Relaxed structures: WTiV2O8

A uniaxial stress strained WTiV2O8 along [001]. Positive strain is tensile. Indices refer to the conventional cell of the ordered crystal (P2/m). The atoms and the rest of the lattice relaxed, so that the only stress is the imposed one.

WTiV2O8 (P2/m), -3% uniaxial strain along [001], spin-polarized, relaxed in PBE (VASP):
{"group": "P2/m", "cell": {"a": 4.774, "b": 2.917, "c": 9.101, "beta": 90.58}, "sites": [["O", "2m", 0.2957, 0, 0.1077], ["O", "2m", 0.3187, 0, 0.6046], ["O", "2n", 0.1789, 0.5, 0.3548], ["O", "2n", 0.2053, 0.5, 0.8542], ["Ti", "1h", 0.5, 0.5, 0.5], ["V", "2m", 0.007, 0, 0.7388], ["W", "1e", 0.5, 0.5, 0]]}

WTiV2O8 (P2/m), -1.5% uniaxial strain along [001], spin-polarized, relaxed in PBE (VASP):
{"group": "P2/m", "cell": {"a": 4.734, "b": 2.912, "c": 9.241, "beta": 90.61}, "sites": [["O", "2m", 0.2905, 0, 0.105], ["O", "2m", 0.3147, 0, 0.6023], ["O", "2n", 0.183, 0.5, 0.3522], ["O", "2n", 0.2098, 0.5, 0.8524], ["Ti", "1h", 0.5, 0.5, 0.5], ["V", "2m", 0.007, 0, 0.7392], ["W", "1e", 0.5, 0.5, 0]]}

WTiV2O8 (P2/m), +1.5% uniaxial strain along [001], spin-polarized, relaxed in PBE (VASP):
{"group": "P2/m", "cell": {"a": 4.651, "b": 2.899, "c": 9.523, "beta": 90.64}, "sites": [["O", "2m", 0.2807, 0, 0.1], ["O", "2m", 0.3068, 0, 0.5981], ["O", "2n", 0.1904, 0.5, 0.3474], ["O", "2n", 0.2182, 0.5, 0.8496], ["Ti", "1h", 0.5, 0.5, 0.5], ["V", "2m", 0.0072, 0, 0.7403], ["W", "1e", 0.5, 0.5, 0]]}

WTiV2O8 (P2/m), +3% uniaxial strain along [001], spin-polarized, relaxed in PBE (VASP):
{"group": "P2/m", "cell": {"a": 4.61, "b": 2.893, "c": 9.663, "beta": 90.67}, "sites": [["O", "2m", 0.2766, 0, 0.0979], ["O", "2m", 0.3033, 0, 0.5963], ["O", "2n", 0.1937, 0.5, 0.3452], ["O", "2n", 0.2218, 0.5, 0.8486], ["Ti", "1h", 0.5, 0.5, 0.5], ["V", "2m", 0.0074, 0, 0.7408], ["W", "1e", 0.5, 0.5, 0]]}

WTiV2O8 (P2/m), +3% uniaxial strain along [001], other dimensions held, spin-polarized, relaxed in PBE (VASP):
{"group": "P2/m", "cell": {"a": 4.692, "b": 2.905, "c": 9.664, "beta": 90.63}, "sites": [["O", "2m", 0.282, 0, 0.0988], ["O", "2m", 0.3084, 0, 0.5974], ["O", "2n", 0.1876, 0.5, 0.3462], ["O", "2n", 0.2203, 0.5, 0.8504], ["Ti", "1h", 0.5, 0.5, 0.5], ["V", "2m", 0.0085, 0, 0.7408], ["W", "1e", 0.5, 0.5, 0]]}
